Monoclinic LiAg3I4 from first principles

This crystal was derived from LiAg3Br4 (C2/m; itself made from AgBr by substitution) by replacing Br by I.

We optimised the atoms and lattice with plane-wave PBE in GPAW, keeping the symmetry. We then ran the hybrid HSE06 (VASP) and mBJ (VASP) on the result. For comparison we relaxed it with the machine-learned potential MACE-MPA-0.

Computing times, on virtual CPUs of a shared server
Method | k-points | One run
PBE (GPAW) | 7×7×4 | 4.6 min on 2 CPUs
mBJ (VASP) | 7×7×4 | not given
HSE06 (VASP) | 4×4×2 | not given
MACE-MPA-0 | n/a | under 1 s on 1 CPU
One run is the wall time to compute the 8-atom cell from scratch, at fixed geometry with those k-points, plus any analysis of its bands, orbitals and charges, which differs between methods.

Spin-orbit coupling is left out of the properties listed below, though the crystal holds I. The formation energy's elemental references include the I2 molecule.

Property | Method and value
Band gap (eV) | PBE gives 1.18, HSE06 gives 2.34, mBJ gives 2.41
Formation energy (eV/atom) | PBE gives −0.529, MACE-MPA-0 gives −0.560
Volume per atom (Å³) | PBE gives 29.03, MACE-MPA-0 gives 29.11
Bulk modulus (GPa) | MACE-MPA-0 gives 27
Harmonic-mean electron mass (m_e) | PBE gives 0.340, mBJ gives 0.415
Harmonic-mean hole mass (m_e) | PBE gives 0.54
Shear modulus (GPa) | MACE-MPA-0 gives 9

In PBE the gap is indirect; the valence edge is mainly I p and Ag d; the conduction edge is mainly Ag s. The tight-binding model GFN1-xTB disagrees on the bulk modulus, giving 51 GPa.

At 0 K, local-orbital PBE in the program SIESTA finds no imaginary vibration at the zone centre.

The crystal is monoclinic, C2/m (No. 12), with a = 14.392 Å, b = 4.351 Å, c = 7.529 Å, β = 99.9°. Its sites are Li 2d (0, 1/2, 1/2); I 4i (0.1229, 0, 0.378), 4i (0.3749, 0, 0.124); Ag 2a (0, 0, 0), 4i (0.2494, 0, 0.748). Li has 6 I at 3.04 to 3.08 Å; Ag has 6 I at 3.05 to 3.10 Å.